Relaxed structures: PtTe2

In PtTe2, one Pt atom in 18 was replaced by B or Ca. All runs used one cell of 54 atoms, in which the atoms and the lattice relaxed.

PtTe2 (P-3m1), relaxed in r2SCAN:
{"group": "P-3m1", "cell": {"a": 4.05, "c": 5.46}, "sites": [["Pt", "1a", 0, 0, 0], ["Te", "2d", "1/3", "2/3", 0.2499]]}

PtTe2 (P-3m1), relaxed in HSE06:
{"group": "P-3m1", "cell": {"a": 4.038, "c": 5.349}, "sites": [["Pt", "1a", 0, 0, 0], ["Te", "2d", "1/3", "2/3", 0.7483]]}

B substituting for Pt in PtTe2 (P-3m1), 1 in 18, relaxed in r2SCAN:
54
Lattice="-6.0892 10.5468 0 -5.9483 -10.4655 0 -5.9952 -3.4613 11.171" pbc="T T T"
Pt -8.076 0.016 0.03
Pt -4.033 -7.015 0.1
Te -1.686 -0.946 1.11
Te -5.93 -1.105 1.337
Te -4.032 2.341 1.314
Te -6.06 5.842 1.345
Te -7.958 -4.625 1.376
Te -3.929 -4.601 1.355
Te -10.028 -1.213 1.428
Te -8.077 2.348 1.395
Te -6.067 -7.98 1.601
Te -7.992 -9.233 4.16
Te -5.975 -5.77 4.191
Te -9.99 -5.741 4.196
Te -7.979 -2.26 4.218
Te -3.991 -2.275 4.206
Te -12.021 -2.232 4.203
Te -10.067 1.248 4.2
Te -6.04 1.225 4.208
Te -8.063 4.738 4.205
Pt -12.074 0.097 5.544
Pt -7.988 -6.925 5.57
Pt -10.007 -3.416 5.569
Pt -5.988 -3.421 5.603
Pt -8.039 0.076 5.577
Pt -4.029 0.058 5.573
Pt -10.069 3.579 5.578
Pt -6.051 3.56 5.573
Pt -8.077 7.07 5.573
Te -9.982 -8.082 6.939
Te -12.013 -4.574 6.942
Te -7.989 -4.584 6.947
Te -14.065 -1.06 6.941
Te -12.084 2.401 6.928
Te -10.088 5.915 6.944
Te -10.046 -1.089 6.955
Te -6.039 -1.074 6.986
Te -8.064 2.402 6.951
Te -8.086 -2.115 9.546
Te -11.966 4.699 9.719
Te -11.953 -9.263 9.832
Te -13.971 -5.756 9.801
Te -9.937 -5.757 9.752
Te -12.082 -2.277 9.792
Te -14.109 1.205 9.81
Te -10.046 1.201 9.771
Te -16.369 -2.391 10.036
Pt -9.939 -3.394 11.046
Pt -14.006 3.623 11.116
Pt -11.943 -6.909 11.162
Pt -12.071 0.048 11.156
Pt -8.038 0.078 11.159
Pt -10.01 3.494 11.159
B -11.734 6.481 11.159

B substituting for Pt in PtTe2 (P-3m1), 1 in 18, relaxed in PBEsol:
54
Lattice="-6.0735 10.5197 0 -5.9668 -10.4581 0.0014 -6.0036 -3.4662 10.375" pbc="T T T"
Pt -8.082 0.022 0.012
Pt -4.035 -7.001 0.056
Te -1.733 -0.977 1.146
Te -3.959 -4.607 1.337
Te -5.971 -1.106 1.324
Te -4.029 2.347 1.325
Te -6.053 5.844 1.34
Te -7.98 -4.617 1.355
Te -10.054 -1.179 1.39
Te -8.071 2.351 1.362
Te -6.052 -8.037 1.49
Te -8.002 -9.243 3.804
Te -10 -5.763 3.82
Te -5.986 -5.803 3.81
Te -12.024 -2.254 3.83
Te -7.982 -2.286 3.829
Te -3.988 -2.293 3.812
Te -10.072 1.216 3.829
Te -6.033 1.206 3.818
Te -8.057 4.706 3.827
Pt -7.998 -6.939 5.189
Pt -10.008 -3.439 5.168
Pt -5.986 -3.435 5.187
Pt -4.022 0.037 5.176
Pt -12.074 0.063 5.167
Pt -8.034 0.053 5.165
Pt -10.06 3.545 5.185
Pt -6.041 3.534 5.176
Pt -8.063 7.036 5.176
Te -9.996 -8.095 6.536
Te -12.016 -4.592 6.527
Te -7.985 -4.592 6.525
Te -14.062 -1.096 6.542
Te -10.024 -1.121 6.543
Te -6.036 -1.095 6.55
Te -12.071 2.366 6.525
Te -8.051 2.376 6.534
Te -10.078 5.882 6.524
Te -8.056 -2.181 8.864
Te -11.987 -9.26 9.029
Te -14.003 -5.759 9.014
Te -9.969 -5.758 8.992
Te -12.073 -2.279 9.017
Te -14.099 1.214 9.03
Te -10.054 1.199 8.998
Te -11.994 4.714 8.964
Te -16.329 -2.391 9.208
Pt -9.962 -3.41 10.298
Pt -14.02 3.607 10.342
Pt -11.979 -6.912 10.36
Pt -12.07 0.048 10.369
Pt -8.038 0.06 10.364
Pt -10.028 3.507 10.364
B -11.78 6.541 10.364

B substituting for Pt in PtTe2 (P-3m1), 1 in 18, relaxed in HSE06:
54
Lattice="-6.0675 10.5091 0 -5.9312 -10.4305 0.0003 -5.9769 -3.4508 10.9555" pbc="T T T"
Pt -8.05 0.015 0.028
Pt -4.019 -6.995 0.091
Te -1.683 -0.948 1.102
Te -3.921 -4.595 1.339
Te -5.918 -1.101 1.323
Te -4.016 2.332 1.297
Te -6.039 5.822 1.327
Te -7.933 -4.612 1.359
Te -10.001 -1.206 1.41
Te -8.049 2.34 1.372
Te -6.048 -7.978 1.573
Te -7.967 -9.196 4.069
Te -9.958 -5.724 4.11
Te -5.958 -5.746 4.108
Te -7.954 -2.254 4.128
Te -3.98 -2.268 4.119
Te -11.982 -2.228 4.109
Te -10.039 1.244 4.103
Te -6.02 1.218 4.117
Te -8.037 4.719 4.115
Pt -12.038 0.095 5.431
Pt -7.963 -6.9 5.468
Pt -9.975 -3.406 5.462
Pt -5.969 -3.408 5.501
Pt -8.017 0.075 5.464
Pt -4.016 0.057 5.466
Pt -6.03 3.546 5.466
Pt -10.036 3.565 5.47
Pt -8.05 7.043 5.466
Te -9.951 -8.057 6.815
Te -11.975 -4.561 6.817
Te -7.964 -4.564 6.829
Te -14.019 -1.059 6.813
Te -10.019 -1.084 6.824
Te -12.044 2.39 6.804
Te -8.038 2.391 6.822
Te -10.053 5.892 6.823
Te -6.027 -1.069 6.863
Te -8.041 -2.122 9.359
Te -11.928 4.687 9.522
Te -11.918 -9.236 9.635
Te -13.928 -5.739 9.605
Te -9.908 -5.74 9.56
Te -12.034 -2.272 9.593
Te -14.061 1.204 9.609
Te -10.013 1.193 9.573
Te -16.311 -2.387 9.83
Pt -9.906 -3.388 10.841
Pt -11.908 -6.889 10.949
Pt -12.03 0.046 10.939
Pt -8.011 0.074 10.944
Pt -9.98 3.484 10.944
Pt -13.961 3.608 10.904
B -11.705 6.472 10.944

Ca substituting for Pt in PtTe2 (P-3m1), 1 in 18, relaxed in r2SCAN:
{"group": "R-3m", "cell": {"a": 12.153, "c": 33.988}, "sites": [["Ca", "3a", 0, 0, 0], ["Pt", "3b", 0, 0, 0.5], ["Pt", "6c", 0, 0, 0.1618], ["Pt", "6c", 0, 0, 0.3328], ["Pt", "18f", 0, 0.3368, 0], ["Pt", "18g", 0, 0.3327, 0.5], ["Te", "18h", 0.0858, 0.5429, 0.6206], ["Te", "18h", 0.108, 0.554, 0.791], ["Te", "18h", 0.1083, 0.2166, 0.7954], ["Te", "18h", 0.1105, 0.5553, 0.1268], ["Te", "18h", 0.1109, 0.5555, 0.9596], ["Te", "18h", 0.111, 0.5555, 0.2938]]}

Ca substituting for Pt in PtTe2 (P-3m1), 1 in 18, relaxed in PBEsol (doubtful: it relaxed to a cell whose proportions differ from the given one's by over 8%):
{"group": "R-3m", "cell": {"a": 12.168, "c": 31.224}, "sites": [["Ca", "3a", 0, 0, 0], ["Pt", "3b", 0, 0, 0.5], ["Pt", "6c", 0, 0, 0.1623], ["Pt", "6c", 0, 0, 0.333], ["Pt", "18f", 0, 0.3365, 0], ["Pt", "18g", 0, 0.3322, 0.5], ["Te", "18h", 0.0874, 0.5437, 0.6186], ["Te", "18h", 0.1086, 0.2171, 0.7925], ["Te", "18h", 0.1087, 0.5543, 0.7886], ["Te", "18h", 0.1107, 0.2214, 0.2898], ["Te", "18h", 0.1109, 0.2217, 0.6237], ["Te", "18h", 0.111, 0.5555, 0.1237]]}

Ca substituting for Pt in PtTe2 (P-3m1), 1 in 18, relaxed in HSE06:
{"group": "R-3m", "cell": {"a": 12.112, "c": 33.56}, "sites": [["Ca", "3a", 0, 0, 0], ["Pt", "3b", 0, 0, 0.5], ["Pt", "6c", 0, 0, 0.1612], ["Pt", "6c", 0, 0, 0.3327], ["Pt", "18f", 0, 0.337, 0], ["Pt", "18g", 0, 0.3327, 0.5], ["Te", "18h", 0.0849, 0.5425, 0.6205], ["Te", "18h", 0.1076, 0.5538, 0.7907], ["Te", "18h", 0.1079, 0.2158, 0.7957], ["Te", "18h", 0.1105, 0.5553, 0.1269], ["Te", "18h", 0.111, 0.5555, 0.9594], ["Te", "18h", 0.111, 0.5555, 0.2939]]}
